Relaxed structures: TaC

The outermost plane of Ta on both faces of a (001) film of TaC was replaced by Zr, Nb or Hf. The film has 8 atoms in its cell. They relaxed, at the in-plane lattice that an earlier step gave it.

A (001) film of TaC, about 9 Å thick, with Hf for the outermost Ta, relaxed in PBEsol (Quantum ESPRESSO):
8
Lattice="3.142 0 0 0 3.142 0 0 0 19.7663" pbc="T T F"
C 0 0 6.499
Hf 1.571 1.571 6.574
Ta 0 0 8.792
C 1.571 1.571 8.761
C 0 0 11.005
Ta 1.571 1.571 10.974
Hf 0 0 13.192
C 1.571 1.571 13.267
